Relaxed structures: KSb2

Films of KSb2 with (010) faces were cut to different thicknesses. Each has the bulk's composition, and bare surfaces. The in-plane lattice was held at the bulk's, and all atoms relaxed.

The (010) surface of KSb2 (C2/m), 6.3 Å film, relaxed in r2SCAN (VASP):
18
Lattice="8.5577 -0.127 0 -3.0479 13.1092 0 0 0 17.2136" pbc="T T F"
K 1.346 4.43 6.556
K 4.164 8.552 6.556
Sb 6.418 5.178 7.074
Sb -0.908 7.804 7.074
Sb 3.877 1.376 7.179
Sb 1.633 11.606 7.179
Sb 1.468 1.143 8.607
K 6.892 2.163 8.607
Sb 3.894 5.561 8.607
Sb 1.615 7.421 8.607
K -1.382 10.819 8.607
Sb 4.042 11.839 8.607
Sb 3.877 1.376 10.034
Sb 1.633 11.606 10.034
Sb 6.418 5.178 10.14
Sb -0.908 7.804 10.14
K 1.346 4.43 10.658
K 4.164 8.552 10.658

The (010) surface of KSb2 (C2/m), 6.3 Å film, relaxed in PBE (VASP):
18
Lattice="8.5804 0.0004 0 -2.859 13.2425 0 0 0 17.2136" pbc="T T F"
K 1.436 4.492 6.562
K 4.286 8.751 6.562
Sb 6.547 5.352 7.073
Sb -0.825 7.891 7.073
Sb 3.854 1.436 7.167
Sb 1.868 11.807 7.167
Sb 1.428 1.145 8.607
K 6.866 2.314 8.607
Sb 3.997 5.687 8.607
Sb 1.725 7.556 8.607
K -1.145 10.929 8.607
Sb 4.293 12.098 8.607
Sb 3.854 1.436 10.046
Sb 1.868 11.807 10.046
Sb 6.547 5.352 10.141
Sb -0.825 7.891 10.141
K 1.436 4.492 10.652
K 4.286 8.751 10.652

The (010) surface of KSb2 (C2/m), 8.4 Å film, relaxed in r2SCAN (VASP):
24
Lattice="8.5577 -0.127 0 -3.0479 13.1092 0 0 0 19.3204" pbc="T T F"
Sb 3.223 0.837 6.276
Sb 2.286 12.145 6.276
Sb 5.794 5.851 6.414
Sb -0.285 7.132 6.414
K 2.077 4.229 6.501
K 3.433 8.754 6.501
Sb 1.011 1.087 8.158
Sb 4.499 11.895 8.158
K 5.88 2.238 8.291
K -0.37 10.744 8.291
Sb 4.467 5.667 8.84
Sb 1.043 7.315 8.84
Sb 2.567 0.761 10.481
Sb 2.943 12.222 10.481
K 1.154 4.189 11.029
K 4.356 8.793 11.029
Sb 6.023 5.34 11.163
Sb -0.513 7.642 11.163
K 4.957 2.199 12.819
K 0.553 10.783 12.819
Sb 1.239 0.577 12.907
Sb 4.27 12.405 12.907
Sb 3.81 5.59 13.045
Sb 1.699 7.392 13.045

The (010) surface of KSb2 (C2/m), 8.4 Å film, relaxed in PBE (VASP):
24
Lattice="8.5804 0.0004 0 -2.859 13.2425 0 0 0 19.3204" pbc="T T F"
Sb 3.196 0.876 6.2
Sb 2.525 12.367 6.2
Sb 5.915 6.002 6.417
Sb -0.194 7.24 6.417
K 2.089 4.321 6.533
K 3.632 8.922 6.533
Sb 1.011 1.112 8.125
Sb 4.71 12.131 8.125
K 5.88 2.333 8.203
K -0.159 10.91 8.203
Sb 4.551 5.798 8.854
Sb 1.171 7.445 8.854
Sb 2.6 0.824 10.466
Sb 3.121 12.419 10.466
K 1.271 4.289 11.117
K 4.451 8.954 11.117
Sb 6.14 5.51 11.196
Sb -0.418 7.733 11.196
K 5.062 2.3 12.787
K 0.66 10.942 12.787
Sb 1.236 0.619 12.903
Sb 4.486 12.624 12.903
Sb 3.955 5.746 13.121
Sb 1.767 7.497 13.121
